Cs2Li4PSb (Pmm2)

This crystal was built from Cs2Li4AsSb (Pmm2) by replacing As by P.

Method
Structure relaxed by HSE06 in a DFT program. Relaxed separately: r2SCAN, the hybrid HSEsol+SOC and PBEsol+D3(BJ)+SOC.

Computing times, on virtual CPUs of a shared AMD EPYC server
Method | k-points | One run
HSE06 | 6×4×4 | 2.2 min on 2 CPUs
r2SCAN | 6×4×4 | 75 s on 1 CPU
PBEsol+D3(BJ)+SOC | 6×4×4 | 89 s on 1 CPU
r2SCAN+D4 | 6×4×4 | 34 s on 1 CPU
HSEsol+SOC | 4×3×3 | 3 min on 4 CPUs
One run is the wall time to compute the 8-atom cell from scratch, at fixed geometry with those k-points, plus any analysis of its bands, orbitals and charges, which differs between methods. Semilocal runs correct the energies, forces and stresses of HSEsol+SOC for a coarse k-mesh, and a single run's time leaves them out.

The formation energy's elemental references include orthorhombic P. HSEsol is HSE06's screened hybrid on PBEsol in place of PBE.

Structure
The crystal is orthorhombic (Pmm2). Its primitive cell in fractional coordinates:
a, b, c = 4.57, 7.237, 6.862 Å; α, β, γ = 90°, 90°, 90°
Li 0 0.1711 0.5091
Li 0 0.8289 0.5091
Li 0.5 0.2981 0.6587
Li 0.5 0.7019 0.6587
P 0.5 0 0.4707
Sb 0 0.5 0.7244
Cs 0 0 0.0032
Cs 0.5 0.5 0.1953

Properties
Property | Method and value
Band gap (eV) | HSE06 gives 1.24, r2SCAN gives 1.04, HSEsol+SOC gives 1.24, PBEsol+D3(BJ)+SOC gives 0.84
Formation energy (eV/atom) | HSE06 gives −0.615, r2SCAN gives −0.669, PBEsol+D3(BJ)+SOC gives −0.593
Volume per atom (Å³) | HSE06 gives 28.37, r2SCAN gives 28.59, HSEsol+SOC gives 27.40, PBEsol+D3(BJ)+SOC gives 25.46
Bulk modulus (GPa) | HSEsol+SOC gives 20, PBEsol+D3(BJ)+SOC gives 22
Harmonic-mean electron mass (m_e) | r2SCAN gives 0.293, HSEsol+SOC gives 0.272
Harmonic-mean hole mass (m_e) | r2SCAN gives 0.43, HSEsol+SOC gives 0.40

In HSE06 the gap is direct.

Stability
At 0 K, HSE06 finds no imaginary vibration at the zone centre.